Relaxed structures: Y3InC

One point defect at a time was put into Y3InC: In vacancy; Y-on-In antisite. The perfect cell has 35 atoms. Its lattice was held, and the atoms relaxed.

A neutral In vacancy in Y3InC (Pm-3m), 35-atom cell, relaxed in r2SCAN (VASP):
{"group": "R-3", "cell": {"a": 18.404, "c": 8.52}, "sites": [["C", "3b", 0, 0, 0.5], ["C", "18f", 0.0473, 0.8105, 0.1664], ["In", "18f", 0.0474, 0.8107, 0.6687], ["Y", "9e", 0, 0.5, 0], ["Y", "18f", 0.0242, 0.4042, 0.3312], ["Y", "18f", 0.0248, 0.9032, 0.3393], ["Y", "18f", 0.0735, 0.2191, 0.9986]]}

A neutral In vacancy in Y3InC (Pm-3m), 35-atom cell, relaxed in PBEsol (GPAW):
{"group": "R-3", "cell": {"a": 18.186, "c": 8.419}, "sites": [["C", "3b", 0, 0, 0.5], ["C", "18f", 0.0474, 0.8104, 0.1663], ["In", "18f", 0.0475, 0.8106, 0.6688], ["Y", "9e", 0, 0.5, 0], ["Y", "18f", 0.0242, 0.4044, 0.3314], ["Y", "18f", 0.0247, 0.9031, 0.3394], ["Y", "18f", 0.0734, 0.2191, 0.9989]]}

A neutral Y-on-In antisite in Y3InC (Pm-3m), 35-atom cell, spin-polarized, relaxed in r2SCAN (VASP):
{"group": "R-3", "cell": {"a": 18.404, "c": 8.52}, "sites": [["C", "3b", 0, 0, 0.5], ["C", "18f", 0.048, 0.8081, 0.168], ["In", "18f", 0.0475, 0.8097, 0.6689], ["Y", "3a", 0, 0, 0], ["Y", "9e", 0, 0.5, 0], ["Y", "18f", 0.0244, 0.4036, 0.3296], ["Y", "18f", 0.0244, 0.9033, 0.3371], ["Y", "18f", 0.0732, 0.2184, 0.9987]]}

A neutral Y-on-In antisite in Y3InC (Pm-3m), 35-atom cell, spin-polarized, relaxed in PBEsol (GPAW):
{"group": "R-3", "cell": {"a": 18.186, "c": 8.419}, "sites": [["C", "3b", 0, 0, 0.5], ["C", "18f", 0.0479, 0.8086, 0.1673], ["In", "18f", 0.0475, 0.8098, 0.6688], ["Y", "3a", 0, 0, 0], ["Y", "9e", 0, 0.5, 0], ["Y", "18f", 0.0244, 0.9034, 0.3373], ["Y", "18f", 0.0246, 0.4037, 0.3292], ["Y", "18f", 0.0735, 0.219, 0.9985]]}
